Relaxed structures: InB2P2As

Films of InB2P2As with (11-20) faces were cut to different thicknesses. Each has the bulk's composition, and bare surfaces. Indices refer to the conventional cell of the ordered crystal (P3m1). The in-plane lattice was held at the bulk's, and all atoms relaxed.

InB2P2As (P3m1), relaxed in r2SCAN:
{"group": "P3m1", "cell": {"a": 3.549, "c": 9.096}, "sites": [["As", "1a", 0, 0, 0.7526], ["B", "1a", 0, 0, 0.9812], ["B", "1b", "1/3", "2/3", 0.6789], ["In", "1c", "2/3", "1/3", 0.325], ["P", "1b", "1/3", "2/3", 0.4654], ["P", "1c", "2/3", "1/3", 0.0469]]}

The (11-20) surface of InB2P2As (P3m1), 3.5 Å film, relaxed in r2SCAN:
12
Lattice="9.0955 0 0 0 6.1472 0 0 0 14.7438" pbc="T T F"
P 4.75 1.019 5.956
As 2.243 2.985 6.574
P 8.537 4.797 6.781
B 3.13 1.187 6.945
In 6.044 5.301 7.014
B 0.308 3.153 7.191
B 0.308 0.079 7.553
In 6.044 2.227 7.73
B 3.13 4.26 7.799
P 8.537 1.724 7.963
As 2.243 6.059 8.169
P 4.75 4.093 8.788

The (11-20) surface of InB2P2As (P3m1), 3.5 Å film, relaxed in PBEsol:
12
Lattice="9.1591 0 0 0 6.0406 0 0 0 14.7438" pbc="T T F"
P 4.771 1.016 5.958
As 2.25 2.927 6.555
P 8.602 4.724 6.735
B 3.155 1.153 6.951
In 6.096 5.203 6.997
B 0.314 3.099 7.182
B 0.314 0.078 7.562
In 6.096 2.183 7.747
B 3.155 4.173 7.792
P 8.602 1.704 8.008
As 2.25 5.947 8.189
P 4.771 4.037 8.786

The (11-20) surface of InB2P2As (P3m1), 5.2 Å film, relaxed in r2SCAN:
18
Lattice="9.0955 0 0 0 6.1472 0 0 0 16.4877" pbc="T T F"
P 4.756 1.2 5.892
In 6.28 5.334 6.366
P 8.782 4.964 6.534
B 3.185 1.092 6.891
As 2.15 2.898 6.941
B 0.095 3.253 7.375
P 8.363 1.729 8.244
In 5.792 1.864 8.244
B 3.117 4.185 8.244
P 5.019 4.194 8.244
As 2.263 6.02 8.244
B 9.082 6 8.244
B 0.095 3.253 9.113
As 2.15 2.898 9.547
B 3.185 1.092 9.597
P 8.782 4.964 9.954
In 6.28 5.334 10.122
P 4.756 1.2 10.596

The (11-20) surface of InB2P2As (P3m1), 5.2 Å film, relaxed in PBEsol:
18
Lattice="9.1591 0 0 0 6.0406 0 0 0 16.4877" pbc="T T F"
P 4.775 1.205 5.905
In 6.331 5.247 6.383
P 8.852 4.888 6.532
B 3.207 1.067 6.907
As 2.158 2.851 6.924
B 0.108 3.188 7.362
P 8.428 1.694 8.244
In 5.829 1.804 8.244
B 3.131 4.097 8.244
P 5.034 4.126 8.244
B 0.016 5.888 8.244
As 2.262 5.906 8.244
B 0.108 3.188 9.126
B 3.207 1.067 9.58
As 2.158 2.851 9.564
P 8.852 4.888 9.955
In 6.331 5.247 10.104
P 4.775 1.205 10.582

The (11-20) surface of InB2P2As (P3m1), 7.0 Å film, relaxed in r2SCAN:
24
Lattice="9.0955 0 0 0 6.1472 0 0 0 18.2315" pbc="T T F"
P 4.693 1.142 5.797
In 6.163 5.323 6.449
As 2.239 3.041 6.503
P 8.73 4.989 6.651
B 3.08 1.163 6.825
B 0.297 3.198 7.113
In 5.985 1.923 7.944
P 4.894 4.111 8.199
P 8.58 1.902 8.26
B 2.96 4.078 8.25
B 0.137 6.079 8.277
As 2.268 6.082 8.258
B 2.96 1.004 9.981
P 4.894 1.037 10.032
B 0.137 3.005 9.954
As 2.268 3.008 9.973
P 8.58 4.976 9.972
In 5.985 4.997 10.287
B 0.297 0.124 11.119
B 3.08 4.236 11.406
P 8.73 1.916 11.581
As 2.239 6.114 11.728
In 6.163 2.25 11.783
P 4.693 4.216 12.435

The (11-20) surface of InB2P2As (P3m1), 7.0 Å film, relaxed in PBEsol:
24
Lattice="9.1591 0 0 0 6.0406 0 0 0 18.2315" pbc="T T F"
P 4.707 1.155 5.811
As 2.25 2.991 6.51
In 6.214 5.247 6.463
P 8.794 4.908 6.671
B 3.1 1.132 6.835
B 0.305 3.138 7.134
In 6.042 1.883 7.963
P 4.908 4.051 8.199
P 8.648 1.854 8.276
B 2.98 3.992 8.256
B 0.146 5.967 8.299
As 2.281 5.966 8.265
B 0.146 2.946 9.932
B 2.98 0.972 9.975
P 4.908 1.031 10.032
As 2.281 2.946 9.966
P 8.648 4.874 9.955
In 6.042 4.903 10.269
B 0.305 0.118 11.098
B 3.1 4.152 11.396
P 8.794 1.888 11.56
As 2.25 6.011 11.722
In 6.214 2.227 11.768
P 4.707 4.176 12.42
